Relaxed structures: TiPd7

One point defect at a time was put into TiPd7: Ti vacancy; Ti-on-Pd antisite (next to 10 Pd and 2 Ti). The perfect cell has 32 atoms. Its lattice was held, and the atoms relaxed.

TiPd7 (Fm-3m), relaxed in PBEsol (VASP):
{"group": "Fm-3m", "cell": {"a": 7.746}, "sites": [["Pd", "4b", 0, 0, 0.5], ["Pd", "24d", 0, 0.25, 0.25], ["Ti", "4a", 0, 0, 0]]}

A neutral Ti vacancy in TiPd7 (Fm-3m), 32-atom cell, relaxed in r2SCAN (VASP):
{"group": "Pm-3m", "cell": {"a": 7.817}, "sites": [["Pd", "1b", 0.5, 0.5, 0.5], ["Pd", "3d", 0, 0, 0.5], ["Pd", "12i", 0, 0.2541, 0.2541], ["Pd", "12j", 0.2505, 0.2505, 0.5], ["Ti", "3c", 0, 0.5, 0.5]]}

A neutral Ti vacancy in TiPd7 (Fm-3m), 32-atom cell, relaxed in PBEsol (VASP):
{"group": "Pm-3m", "cell": {"a": 7.746}, "sites": [["Pd", "1b", 0.5, 0.5, 0.5], ["Pd", "3d", 0, 0, 0.5], ["Pd", "12i", 0, 0.2529, 0.2529], ["Pd", "12j", 0.2503, 0.2503, 0.5], ["Ti", "3c", 0, 0.5, 0.5]]}

A neutral Ti-on-Pd antisite (next to 10 Pd and 2 Ti) in TiPd7 (Fm-3m), 32-atom cell, relaxed in r2SCAN (VASP):
{"group": "Cmmm", "cell": {"a": 11.055, "b": 11.055, "c": 7.817}, "sites": [["Pd", "2a", 0, 0, 0], ["Pd", "2c", 0, 0.5, 0.5], ["Pd", "2d", 0, 0, 0.5], ["Pd", "4e", 0.25, 0.25, 0], ["Pd", "4f", 0.25, 0.25, 0.5], ["Pd", "4g", 0.2454, 0.5, 0], ["Pd", "4j", 0, 0.2503, 0.5], ["Pd", "16r", 0.1219, 0.3739, 0.2423], ["Pd", "16r", 0.1266, 0.1243, 0.2512], ["Ti", "2b", 0, 0.5, 0], ["Ti", "4h", 0.2495, 0.5, 0.5], ["Ti", "4i", 0, 0.2334, 0]]}

A neutral Ti-on-Pd antisite (next to 10 Pd and 2 Ti) in TiPd7 (Fm-3m), 32-atom cell, relaxed in PBEsol (VASP):
{"group": "Cmmm", "cell": {"a": 10.954, "b": 10.954, "c": 7.746}, "sites": [["Pd", "2a", 0, 0, 0], ["Pd", "2c", 0, 0.5, 0.5], ["Pd", "2d", 0, 0, 0.5], ["Pd", "4e", 0.25, 0.25, 0], ["Pd", "4f", 0.25, 0.25, 0.5], ["Pd", "4g", 0.2458, 0.5, 0], ["Pd", "4j", 0, 0.2501, 0.5], ["Pd", "16r", 0.1222, 0.3739, 0.243], ["Pd", "16r", 0.1264, 0.1243, 0.2511], ["Ti", "2b", 0, 0.5, 0], ["Ti", "4h", 0.2493, 0.5, 0.5], ["Ti", "4i", 0, 0.2345, 0]]}
